Relaxed structures: Sr2Rh

In Sr2Rh, every Rh atom was replaced by Cu, Pd or Ir. Each began in the structure of Sr2Rh, and the atoms and the lattice relaxed within its symmetry.

Sr2Rh (Fm-3m), relaxed in PBEsol (our DFT code):
{"group": "Fm-3m", "cell": {"a": 7.196}, "sites": [["Rh", "4a", 0, 0, 0], ["Sr", "8c", 0.25, 0.25, 0.25]]}

Sr2Rh (Fm-3m), relaxed in rev-vdW-DF2 (VASP):
{"group": "Fm-3m", "cell": {"a": 7.262}, "sites": [["Rh", "4a", 0, 0, 0], ["Sr", "8c", 0.25, 0.25, 0.25]]}

Sr2Rh (Fm-3m), relaxed in TM (VASP):
{"group": "Fm-3m", "cell": {"a": 7.272}, "sites": [["Rh", "4a", 0, 0, 0], ["Sr", "8c", 0.25, 0.25, 0.25]]}

Sr2Rh (Fm-3m), relaxed in LDA (SIESTA):
{"group": "Fm-3m", "cell": {"a": 7.048}, "sites": [["Rh", "4a", 0, 0, 0], ["Sr", "8c", 0.25, 0.25, 0.25]]}

Sr2Cu (Fm-3m), unstable to distortion according to a learned potential, relaxed in rev-vdW-DF2 (VASP):
{"group": "Fm-3m", "cell": {"a": 7.56}, "sites": [["Cu", "4a", 0, 0, 0], ["Sr", "8c", 0.25, 0.25, 0.25]]}

Sr2Cu (Fm-3m), unstable to distortion according to a learned potential, relaxed in r2SCAN (our DFT code):
{"group": "Fm-3m", "cell": {"a": 7.61}, "sites": [["Cu", "4a", 0, 0, 0], ["Sr", "8c", 0.25, 0.25, 0.25]]}

Sr2Cu (Fm-3m), unstable to distortion according to a learned potential, relaxed in TM (VASP):
{"group": "Fm-3m", "cell": {"a": 7.527}, "sites": [["Cu", "4a", 0, 0, 0], ["Sr", "8c", 0.25, 0.25, 0.25]]}

Sr2Pd (Fm-3m), relaxed in rev-vdW-DF2 (VASP):
{"group": "Fm-3m", "cell": {"a": 7.412}, "sites": [["Pd", "4a", 0, 0, 0], ["Sr", "8c", 0.25, 0.25, 0.25]]}

Sr2Pd (Fm-3m), relaxed in TM (VASP):
{"group": "Fm-3m", "cell": {"a": 7.421}, "sites": [["Pd", "4a", 0, 0, 0], ["Sr", "8c", 0.25, 0.25, 0.25]]}

Sr2Ir (Fm-3m), relaxed in PBEsol (our DFT code):
{"group": "Fm-3m", "cell": {"a": 7.127}, "sites": [["Ir", "4a", 0, 0, 0], ["Sr", "8c", 0.25, 0.25, 0.25]]}

Sr2Ir (Fm-3m), relaxed in rev-vdW-DF2 (VASP):
{"group": "Fm-3m", "cell": {"a": 7.196}, "sites": [["Ir", "4a", 0, 0, 0], ["Sr", "8c", 0.25, 0.25, 0.25]]}

Sr2Ir (Fm-3m), relaxed in TM (VASP):
{"group": "Fm-3m", "cell": {"a": 7.195}, "sites": [["Ir", "4a", 0, 0, 0], ["Sr", "8c", 0.25, 0.25, 0.25]]}

Sr2Cu (Fm-3m), held on the lattice of Sr2Rh, relaxed in PBEsol (our DFT code):
{"group": "Fm-3m", "cell": {"a": 7.196}, "sites": [["Cu", "4a", 0, 0, 0], ["Sr", "8c", 0.25, 0.25, 0.25]]}

Sr2Cu (Fm-3m), held on the lattice of Sr2Rh, relaxed in rev-vdW-DF2 (VASP):
{"group": "Fm-3m", "cell": {"a": 7.262}, "sites": [["Cu", "4a", 0, 0, 0], ["Sr", "8c", 0.25, 0.25, 0.25]]}

Sr2Cu (Fm-3m), held on the lattice of Sr2Rh, relaxed in r2SCAN (our DFT code):
{"group": "Fm-3m", "cell": {"a": 7.288}, "sites": [["Cu", "4a", 0, 0, 0], ["Sr", "8c", 0.25, 0.25, 0.25]]}

Sr2Cu (Fm-3m), held on the lattice of Sr2Rh, relaxed in TM (VASP):
{"group": "Fm-3m", "cell": {"a": 7.272}, "sites": [["Cu", "4a", 0, 0, 0], ["Sr", "8c", 0.25, 0.25, 0.25]]}
